Crystal record: Fe4Ti4Si7 (I4/mmm)

The starting structure is that of Fe4Ta4Si7 (I4/mmm), with Ta replaced by Ti.

Method
VASP relaxed the atoms and the lattice in PBE, with PBE PAW potentials (Si, Ti_pv, Fe_pv), a 520 eV cutoff, Gaussian smearing of 0.1 eV and 6×6×6 k-points along the computed cell's own vectors. The spins are collinear and spin–orbit coupling is left out, so no moment has an orbital part. An atom's moment is the part within a sphere round it, so the atoms' moments needn't add up to the cell's. In a test, such moments on V to Ni lay typically 0.2 to 0.4 μB from measured ordered moments. In a test, a search of spin orders like the one below ended with antiparallel spins for three in four known antiferromagnets, and with parallel ones for seven in eight ferromagnets.

Computing times, on virtual CPUs of a shared Intel Xeon server
Method | k-points | Work | Runs | Total CPU time
PBE (VASP) | 6×6×6 | 1 cell of 30 atoms, relaxed | 7 | 21 h
A total includes any relaxation, mostly from another method's geometry, and further runs for band edges, spin states, other properties or references, whose cells and meshes can differ.

The PBE formation energy is against the pure elements, each relaxed by the same method, and has no fitted corrections. In a test on known compounds, such values lay typically 0.05 eV per atom from measured enthalpies, and over 0.18 in one case of ten. It doesn't show whether the crystal is stable against other compounds.

Results
Net spin moment of the 30-atom cell: PBE gives 3.53 μB
Formation energy: PBE gives −0.684 eV/atom
Volume: PBE gives 13.00 Å³ per atom

In PBE the state given has antiparallel spins that don't cancel, and no gap or one of under 0.1 eV. Its spins started with sizes of 3 μB on Fe. The crystal was first relaxed from a start with parallel spins, and two other patterns of signs were then tried at that geometry. The lower lay 2 meV per atom of Fe below the first state, so it was relaxed in its turn and is the one given. The first had parallel spins, with a net moment of 6.75 μB for this cell. So small a difference leaves the true order open. The relaxation kept the symmetry of the atoms and their starting spins. Any distortions of under 0.02 Å were then averaged out.

Structure
The crystal is tetragonal (I4/mmm). Its 30-atom cell in JSON:
{"lattice_angstrom": [[-6.3251, 6.3251, 2.4378], [6.3251, -6.3251, 2.4378], [6.3251, 6.3251, -2.4378]], "species": ["Si", "Si", "Si", "Si", "Si", "Si", "Si", "Si", "Si", "Si", "Si", "Si", "Si", "Si", "Ti", "Ti", "Ti", "Ti", "Ti", "Ti", "Ti", "Ti", "Fe", "Fe", "Fe", "Fe", "Fe", "Fe", "Fe", "Fe"], "fractional": [[0.2949, 0.2949, 0.5898], [0.7051, 0.7051, 0.4102], [0.7051, 0.2949, 0.0], [0.2949, 0.7051, 0.0], [0.0, 0.2913, 0.2913], [0.0, 0.7087, 0.7087], [0.7087, 0.0, 0.7087], [0.2913, 0.0, 0.2913], [0.5, 0.9061, 0.4061], [0.5, 0.0939, 0.5939], [0.0939, 0.5, 0.5939], [0.9061, 0.5, 0.4061], [0.7504, 0.7504, 0.0], [0.2496, 0.2496, 0.0], [0.1359, 0.1359, 0.2718], [0.8641, 0.8641, 0.7282], [0.8641, 0.1359, 0.0], [0.1359, 0.8641, 0.0], [0.5, 0.692, 0.192], [0.5, 0.308, 0.808], [0.308, 0.5, 0.808], [0.692, 0.5, 0.192], [0.4, 0.9, 0.8], [0.1, 0.6, 0.2], [0.1, 0.9, 0.5], [0.4, 0.6, 0.5], [0.6, 0.4, 0.5], [0.9, 0.1, 0.5], [0.9, 0.4, 0.8], [0.6, 0.1, 0.2]]}

Spin moments in μB, in the same order of atoms:
PBE: 0.00 0.00 −0.02 −0.02 0.00 −0.03 0.00 −0.03 0.00 −0.02 0.00 −0.02 0.00 0.00 0.01 0.01 −0.02 −0.06 0.01 −0.02 0.01 −0.02 0.94 0.94 0.96 −0.93 0.96 −0.93 0.94 0.94